Relaxed structures: Ta2CoSi2

Films of Ta2CoSi2 with (100) faces were cut to different thicknesses. Each has the bulk's composition, and bare surfaces. Indices refer to the conventional cell of the ordered crystal (C2/m). The in-plane lattice was held at the bulk's, and all atoms relaxed.

The (100) surface of Ta2CoSi2 (C2/m), 4.2 Å film, relaxed in r2SCAN:
10
Lattice="9.0236 0 0 0 3.6585 0 0 0 16.9213" pbc="T T F"
Si 5.482 1.829 6.574
Ta 7.271 0 6.752
Si 0.139 1.829 7.27
Ta 4.401 0 8.065
Co 0.188 0 8.456
Co 2.11 1.829 8.466
Ta 6.92 1.829 8.856
Si 2.158 0 9.652
Ta 4.05 1.829 10.169
Si 5.839 0 10.347

The (100) surface of Ta2CoSi2 (C2/m), 4.2 Å film, relaxed in PBEsol:
10
Lattice="8.9932 0 0 0 3.661 0 0 0 16.9213" pbc="T T F"
Si 5.455 1.83 6.59
Ta 7.237 0 6.771
Si 0.147 1.83 7.269
Ta 4.374 0 8.075
Co 2.12 1.83 8.445
Co 0.17 0 8.476
Ta 6.909 1.83 8.846
Si 2.143 0 9.652
Ta 4.046 1.83 10.15
Si 5.828 0 10.332

The (100) surface of Ta2CoSi2 (C2/m), 8.4 Å film, relaxed in r2SCAN:
20
Lattice="9.0236 0 0 0 3.6585 0 0 0 21.1098" pbc="T T F"
Si 5.45 1.829 6.621
Ta 7.237 0 6.672
Si 0 1.829 7.233
Ta 4.508 0 8.143
Co 2.088 1.829 8.166
Co 0.04 0 8.572
Ta 6.874 1.829 8.969
Si 2.21 0 9.328
Si 5.632 0 10.508
Ta 3.843 1.829 10.482
Si 7.986 0 10.601
Ta 0.751 1.829 10.628
Si 2.385 0 11.782
Ta 6.745 1.829 12.14
Co 4.555 0 12.538
Co 2.506 1.829 12.944
Ta 0.087 0 12.967
Si 4.595 1.829 13.877
Ta 6.381 0 14.438
Si 8.168 1.829 14.489

The (100) surface of Ta2CoSi2 (C2/m), 8.4 Å film, relaxed in PBEsol:
20
Lattice="8.9932 0 0 0 3.661 0 0 0 21.1098" pbc="T T F"
Si 5.431 1.83 6.638
Ta 7.213 0 6.705
Si 0.016 1.83 7.247
Ta 4.49 0 8.149
Co 2.12 1.83 8.162
Co 0.034 0 8.584
Ta 6.857 1.83 8.975
Si 2.2 0 9.333
Si 5.61 0 10.498
Ta 3.83 1.83 10.48
Si 7.963 0 10.612
Ta 0.749 1.83 10.63
Si 2.379 0 11.777
Ta 6.715 1.83 12.135
Co 4.545 0 12.526
Co 2.459 1.83 12.948
Ta 0.089 0 12.961
Si 4.563 1.83 13.863
Ta 6.359 0 14.405
Si 8.141 1.83 14.471

The (100) surface of Ta2CoSi2 (C2/m), 12.6 Å film, relaxed in r2SCAN:
30
Lattice="9.0236 0 0 0 3.6585 0 0 0 25.2983" pbc="T T F"
Si 5.453 1.829 6.622
Ta 7.226 0 6.687
Si -0.001 1.829 7.218
Ta 4.505 0 8.128
Co 2.059 1.829 8.131
Co 0.016 0 8.586
Ta 6.899 1.829 8.978
Si 2.198 0 9.278
Ta 3.846 1.829 10.415
Si 5.664 0 10.487
Ta 0.754 1.829 10.607
Si 8.003 0 10.666
Si 2.33 0 11.7
Ta 6.778 1.829 12.179
Co 4.487 0 12.391
Co 2.405 1.829 12.907
Ta 0.114 0 13.119
Si 4.562 1.829 13.598
Si 7.912 1.829 14.632
Ta 6.138 0 14.692
Si 1.228 1.829 14.811
Ta 3.046 0 14.884
Si 4.694 1.829 16.02
Ta 9.016 0 16.321
Co 6.876 1.829 16.713
Co 4.833 0 17.167
Ta 2.387 1.829 17.171
Si 6.893 0 18.08
Ta 8.689 1.829 18.612
Si 1.439 0 18.676

The (100) surface of Ta2CoSi2 (C2/m), 12.6 Å film, relaxed in PBEsol:
30
Lattice="8.9932 0 0 0 3.661 0 0 0 25.2983" pbc="T T F"
Si 5.444 1.83 6.648
Ta 7.213 0 6.728
Si 0.027 1.83 7.239
Ta 4.496 0 8.142
Co 2.101 1.83 8.143
Co 0.018 0 8.607
Ta 6.895 1.83 8.989
Si 2.198 0 9.299
Ta 3.842 1.83 10.426
Si 5.653 0 10.478
Ta 0.76 1.83 10.619
Si 7.991 0 10.686
Si 2.334 0 11.718
Ta 6.759 1.83 12.175
Co 4.503 0 12.384
Co 2.366 1.83 12.914
Ta 0.11 0 13.123
Si 4.535 1.83 13.58
Si 7.872 1.83 14.612
Ta 6.109 0 14.679
Si 1.216 1.83 14.82
Ta 3.027 0 14.872
Si 4.671 1.83 15.999
Ta 8.967 0 16.309
Co 6.851 1.83 16.691
Co 4.768 0 17.155
Ta 2.373 1.83 17.156
Si 6.842 0 18.059
Ta 8.649 1.83 18.571
Si 1.425 0 18.651

The (100) surface of Ta2CoSi2 (C2/m), 16.8 Å film, relaxed in r2SCAN:
40
Lattice="9.0236 0 0 0 3.6585 0 0 0 29.4868" pbc="T T F"
Si 5.449 1.829 6.611
Ta 7.222 0 6.679
Si 9.019 1.829 7.213
Ta 4.493 0 8.113
Co 2.056 1.829 8.124
Co 0.009 0 8.579
Ta 6.893 1.829 8.964
Si 2.187 0 9.273
Ta 3.839 1.829 10.403
Si 5.661 0 10.465
Ta 0.748 1.829 10.609
Si 8.001 0 10.664
Si 2.325 0 11.696
Ta 6.779 1.829 12.166
Co 4.478 0 12.361
Co 2.38 1.829 12.918
Ta 0.132 0 13.124
Si 4.542 1.829 13.552
Ta 6.143 0 14.62
Si 7.947 1.829 14.611
Ta 3.046 0 14.867
Si 1.243 1.829 14.875
Si 4.647 1.829 15.935
Ta 0.033 0 16.363
Co 6.809 1.829 16.569
Co 4.711 0 17.126
Ta 2.41 1.829 17.321
Si 6.864 0 17.791
Si 1.189 0 18.823
Ta 8.442 1.829 18.878
Si 3.528 0 19.022
Ta 5.35 1.829 19.084
Si 7.002 0 20.213
Ta 2.297 1.829 20.522
Co 0.157 0 20.907
Ta 4.696 0 21.374
Co 7.133 1.829 21.363
Si 0.17 1.829 22.274
Ta 1.967 0 22.808
Si 3.741 1.829 22.876

The (100) surface of Ta2CoSi2 (C2/m), 16.8 Å film, relaxed in PBEsol:
40
Lattice="8.9932 0 0 0 3.661 0 0 0 29.4868" pbc="T T F"
Si 5.447 1.83 6.644
Ta 7.218 0 6.728
Si 0.03 1.83 7.246
Ta 4.493 0 8.137
Co 2.109 1.83 8.141
Co 0.02 0 8.611
Ta 6.894 1.83 8.986
Si 2.195 0 9.302
Ta 3.842 1.83 10.421
Si 5.656 0 10.47
Ta 0.76 1.83 10.628
Si 7.994 0 10.693
Si 2.335 0 11.719
Ta 6.768 1.83 12.174
Co 4.493 0 12.368
Co 2.361 1.83 12.93
Ta 0.142 0 13.135
Si 4.529 1.83 13.55
Ta 6.124 0 14.624
Si 7.917 1.83 14.598
Ta 3.034 0 14.862
Si 1.241 1.83 14.889
Si 4.63 1.83 15.937
Ta 0.024 0 16.352
Co 6.798 1.83 16.557
Co 4.666 0 17.118
Ta 2.391 1.83 17.313
Si 6.823 0 17.768
Si 1.165 0 18.793
Ta 8.398 1.83 18.859
Si 3.502 0 19.017
Ta 5.316 1.83 19.066
Si 6.963 0 20.185
Ta 2.265 1.83 20.501
Co 0.145 0 20.876
Ta 4.665 0 21.349
Co 7.049 1.83 21.346
Si 0.135 1.83 22.241
Ta 1.941 0 22.759
Si 3.711 1.83 22.843
